Relaxed structures: NaTlO2

In NaTlO2, one Na atom in 8 was replaced by Mg, Zn or Hg. All runs used one cell of 32 atoms, in which the atoms and the lattice relaxed.

Mg substituting for Na in NaTlO2 (I41/amd), 1 in 8, relaxed in r2SCAN:
{"group": "I-42m", "cell": {"a": 6.704, "c": 18.812}, "sites": [["Mg", "2a", 0, 0, 0], ["Na", "2b", 0, 0, 0.5], ["Na", "4d", 0, 0.5, 0.25], ["Na", "8i", 0.2499, 0.2499, 0.1256], ["O", "4e", 0, 0, 0.1232], ["O", "4e", 0, 0, 0.3709], ["O", "8h", 0, 0.5, 0.1153], ["O", "8i", 0.2281, 0.2281, 0.9932], ["O", "8i", 0.249, 0.249, 0.7586], ["Tl", "4c", 0, 0.5, 0], ["Tl", "4e", 0, 0, 0.249], ["Tl", "8i", 0.2499, 0.2499, 0.3752]]}

Mg substituting for Na in NaTlO2 (I41/amd), 1 in 8, relaxed in PBEsol:
{"group": "I-42m", "cell": {"a": 6.702, "c": 18.88}, "sites": [["Mg", "2a", 0, 0, 0], ["Na", "2b", 0, 0, 0.5], ["Na", "4d", 0, 0.5, 0.25], ["Na", "8i", 0.2499, 0.2499, 0.1258], ["O", "4e", 0, 0, 0.1247], ["O", "4e", 0, 0, 0.3699], ["O", "8h", 0, 0.5, 0.1147], ["O", "8i", 0.2276, 0.2276, 0.9928], ["O", "8i", 0.2491, 0.2491, 0.7592], ["Tl", "4c", 0, 0.5, 0], ["Tl", "4e", 0, 0, 0.2491], ["Tl", "8i", 0.25, 0.25, 0.8753]]}

Zn substituting for Na in NaTlO2 (I41/amd), 1 in 8, relaxed in r2SCAN:
32
Lattice="4.7068 4.7374 0 -4.7068 4.7374 0 0 -4.7374 9.5455" pbc="T T T"
Tl 0.007 0.005 0.006
Na -2.367 2.386 0.011
Na 2.34 2.361 0.011
Tl -0.034 4.742 0.006
O -0.013 2.374 0.214
O -0.013 7.111 0.214
O 0.284 0.005 2.261
O -0.311 4.742 2.261
Tl -0.013 2.374 2.395
Na 2.34 4.742 2.393
Tl -0.013 7.111 2.395
O 2.34 2.233 2.56
O -2.367 2.514 2.56
Zn -2.367 4.742 2.628
O -0.013 2.374 4.58
O -0.013 7.111 4.58
O -2.367 4.742 4.733
Na -0.003 0.005 4.804
Tl -2.367 2.379 4.792
Tl 2.34 2.368 4.792
Na -0.024 4.742 4.804
O -2.367 0.005 4.892
O 2.34 2.34 6.981
O -2.367 2.407 6.981
Tl -2.367 0.005 7.125
Na -0.013 -2.364 7.178
Tl 2.34 0.005 7.189
Na -0.013 2.374 7.178
O 0.023 0.005 7.318
O -0.05 4.742 7.318
O -2.367 0.005 9.322
O 2.34 0.005 9.498

Zn substituting for Na in NaTlO2 (I41/amd), 1 in 8, relaxed in PBEsol:
32
Lattice="4.7046 4.7343 0 -4.7046 4.7343 0 0 -4.7343 9.5952" pbc="T T T"
Na -2.366 2.387 0.019
Na 2.339 2.357 0.019
Tl -4.693 4.739 0.008
Tl -0.038 4.739 0.008
O -0.013 2.372 0.233
O -0.013 7.106 0.233
O 0.307 0.005 2.26
O -0.334 4.739 2.26
Tl -0.013 2.372 2.41
Na 2.339 4.739 2.401
Tl -0.013 7.106 2.41
O 2.339 2.237 2.588
O -2.366 2.507 2.588
Zn -2.366 4.739 2.661
O -0.013 2.372 4.59
O -0.013 7.106 4.59
Na -0.001 0.005 4.831
O 2.339 0.005 4.76
Tl -2.366 2.38 4.814
Tl 2.339 2.364 4.814
Na -0.025 4.739 4.831
O -2.366 0.005 4.931
O 2.339 2.337 6.997
O -2.366 2.407 6.997
Na -0.013 -2.362 7.216
Tl -2.366 0.005 7.153
Tl 2.339 0.005 7.23
Na -0.013 2.372 7.216
O 0.026 0.005 7.371
O -0.052 4.739 7.371
O -2.366 0.005 9.337
O 2.339 0.005 9.535

Hg substituting for Na in NaTlO2 (I41/amd), 1 in 8, relaxed in r2SCAN:
{"group": "I-42m", "cell": {"a": 6.763, "c": 19.083}, "sites": [["Hg", "2a", 0, 0, 0], ["Na", "2b", 0, 0, 0.5], ["Na", "4d", 0, 0.5, 0.25], ["Na", "8i", 0.2499, 0.2499, 0.1267], ["O", "4e", 0, 0, 0.1345], ["O", "4e", 0, 0, 0.366], ["O", "8h", 0, 0.5, 0.1142], ["O", "8i", 0.2478, 0.2478, 0.99], ["O", "8i", 0.2497, 0.2497, 0.2587], ["Tl", "4c", 0, 0.5, 0], ["Tl", "4e", 0, 0, 0.2503], ["Tl", "8i", 0.248, 0.248, 0.3733]]}

Hg substituting for Na in NaTlO2 (I41/amd), 1 in 8, relaxed in PBEsol:
{"group": "I-42m", "cell": {"a": 6.747, "c": 19.198}, "sites": [["Hg", "2a", 0, 0, 0], ["Na", "2b", 0, 0, 0.5], ["Na", "4d", 0, 0.5, 0.25], ["Na", "8i", 0.2496, 0.2496, 0.1266], ["O", "4e", 0, 0, 0.1351], ["O", "4e", 0, 0, 0.3656], ["O", "8h", 0, 0.5, 0.1134], ["O", "8i", 0.2464, 0.2464, 0.9894], ["O", "8i", 0.2497, 0.2497, 0.2593], ["Tl", "4c", 0, 0.5, 0], ["Tl", "4e", 0, 0, 0.2504], ["Tl", "8i", 0.2486, 0.2486, 0.3733]]}
